Relaxed structures: Pt3S2Se2Te2

A uniaxial stress strained Pt3S2Se2Te2 along [11-20]. Positive strain is tensile. The atoms and the rest of the lattice relaxed, so that the only stress is the imposed one.

Pt3S2Se2Te2 (P3m1), -1.5% uniaxial strain along [11-20], relaxed in r2SCAN+rVV10 (VASP):
{"group": "Cm", "cell": {"a": 6.569, "b": 3.726, "c": 16.016, "beta": 90.73}, "sites": [["Pt", "2a", 0.1649, 0.5, 0.3555], ["Pt", "2a", 0.1667, 0.5, 0.9958], ["Pt", "2a", 0.1683, 0.5, 0.6426], ["S", "2a", 0.334, 0, 0.5683], ["S", "2a", 0.4997, 0.5, 0.4272], ["Se", "2a", 0.331, 0, 0.2765], ["Se", "2a", 0.3327, 0, 0.9124], ["Te", "2a", 0.0006, 0, 0.0881], ["Te", "2a", 0.0021, 0, 0.7334]]}

Pt3S2Se2Te2 (P3m1), -1.5% uniaxial strain along [11-20], relaxed in rev-vdW-DF2 (VASP):
{"group": "Cm", "cell": {"a": 6.658, "b": 3.771, "c": 15.073, "beta": 90.66}, "sites": [["Pt", "2a", 0.1653, 0.5, 0.3499], ["Pt", "2a", 0.1667, 0.5, 0.9968], ["Pt", "2a", 0.1679, 0.5, 0.6466], ["S", "2a", 0.3339, 0, 0.5682], ["S", "2a", 0.4999, 0.5, 0.4259], ["Se", "2a", 0.3317, 0, 0.2668], ["Se", "2a", 0.3331, 0, 0.9087], ["Te", "2a", 0.0003, 0, 0.0947], ["Te", "2a", 0.0013, 0, 0.7422]]}

Pt3S2Se2Te2 (P3m1), +1.5% uniaxial strain along [11-20], relaxed in r2SCAN+rVV10 (VASP):
{"group": "Cm", "cell": {"a": 6.535, "b": 3.84, "c": 15.415, "beta": 90.63}, "sites": [["Pt", "2a", 0.3319, 0, 0.3517], ["Pt", "2a", 0.3334, 0, 0.996], ["Pt", "2a", 0.3346, 0, 0.6462], ["S", "2a", 0.1672, 0.5, 0.57], ["S", "2a", 0.4999, 0.5, 0.4252], ["Se", "2a", 0.1649, 0.5, 0.2716], ["Se", "2a", 0.1663, 0.5, 0.911], ["Te", "2a", 0.0003, 0, 0.0901], ["Te", "2a", 0.0014, 0, 0.7381]]}

Pt3S2Se2Te2 (P3m1), +1.5% uniaxial strain along [11-20], relaxed in rev-vdW-DF2 (VASP):
{"group": "Cm", "cell": {"a": 6.602, "b": 3.886, "c": 14.803, "beta": 90.61}, "sites": [["Pt", "2a", 0.3321, 0, 0.3486], ["Pt", "2a", 0.3334, 0, 0.9976], ["Pt", "2a", 0.3344, 0, 0.6473], ["S", "2a", 0, 0, 0.4248], ["S", "2a", 0.1671, 0.5, 0.5686], ["Se", "2a", 0.1652, 0.5, 0.2656], ["Se", "2a", 0.1665, 0.5, 0.9093], ["Te", "2a", 0.0002, 0, 0.0955], ["Te", "2a", 0.001, 0, 0.7427]]}

Pt3S2Se2Te2 (P3m1), +3% uniaxial strain along [11-20], relaxed in r2SCAN+rVV10 (VASP):
{"group": "Cm", "cell": {"a": 6.514, "b": 3.896, "c": 15.204, "beta": 91.21}, "sites": [["Pt", "2a", 0.3309, 0, 0.3502], ["Pt", "2a", 0.3333, 0, 0.9968], ["Pt", "2a", 0.3358, 0, 0.647], ["S", "2a", 0.0001, 0, 0.4242], ["S", "2a", 0.1676, 0.5, 0.5703], ["Se", "2a", 0.1635, 0.5, 0.2698], ["Se", "2a", 0.1659, 0.5, 0.9112], ["Te", "2a", 0.0005, 0, 0.0912], ["Te", "2a", 0.0025, 0, 0.7392]]}

Pt3S2Se2Te2 (P3m1), +3% uniaxial strain along [11-20], relaxed in rev-vdW-DF2 (VASP):
{"group": "Cm", "cell": {"a": 6.574, "b": 3.943, "c": 14.693, "beta": 91.16}, "sites": [["Pt", "2a", 0.3312, 0, 0.3481], ["Pt", "2a", 0.3334, 0, 0.9979], ["Pt", "2a", 0.3354, 0, 0.6475], ["S", "2a", 0.0003, 0, 0.4243], ["S", "2a", 0.1674, 0.5, 0.5689], ["Se", "2a", 0.1641, 0.5, 0.2653], ["Se", "2a", 0.1664, 0.5, 0.9095], ["Te", "2a", 0.0001, 0, 0.0957], ["Te", "2a", 0.0016, 0, 0.7428]]}

Pt3S2Se2Te2 (P3m1), +3% uniaxial strain along [11-20], other dimensions held, relaxed in r2SCAN+rVV10 (VASP):
{"group": "Cm", "cell": {"a": 6.552, "b": 3.896, "c": 15.674, "beta": 90.0}, "sites": [["Pt", "2a", 0.3321, 0, 0.0039], ["Pt", "2a", 0.3334, 0, 0.6473], ["Pt", "2a", 0.3348, 0, 0.3546], ["S", "2a", 0.1694, 0.5, 0.4289], ["S", "2a", 0.4997, 0.5, 0.5757], ["Se", "2a", 0.1677, 0.5, 0.0869], ["Se", "2a", 0.1691, 0.5, 0.7251], ["Te", "2a", 0.4957, 0.5, 0.9124], ["Te", "2a", 0.4981, 0.5, 0.2652]]}

Pt3S2Se2Te2 (P3m1), +3% uniaxial strain along [11-20], other dimensions held, relaxed in rev-vdW-DF2 (VASP):
{"group": "Cm", "cell": {"a": 6.63, "b": 3.943, "c": 14.927, "beta": 90.0}, "sites": [["Pt", "2a", 0.3313, 0, 0.6517], ["Pt", "2a", 0.3332, 0, 0.0024], ["Pt", "2a", 0.3359, 0, 0.3521], ["S", "2a", 0.1703, 0.5, 0.4295], ["S", "2a", 0.4978, 0.5, 0.5769], ["Se", "2a", 0.1666, 0.5, 0.7331], ["Se", "2a", 0.1686, 0.5, 0.0893], ["Te", "2a", 0.497, 0.5, 0.9064], ["Te", "2a", 0.4994, 0.5, 0.2586]]}
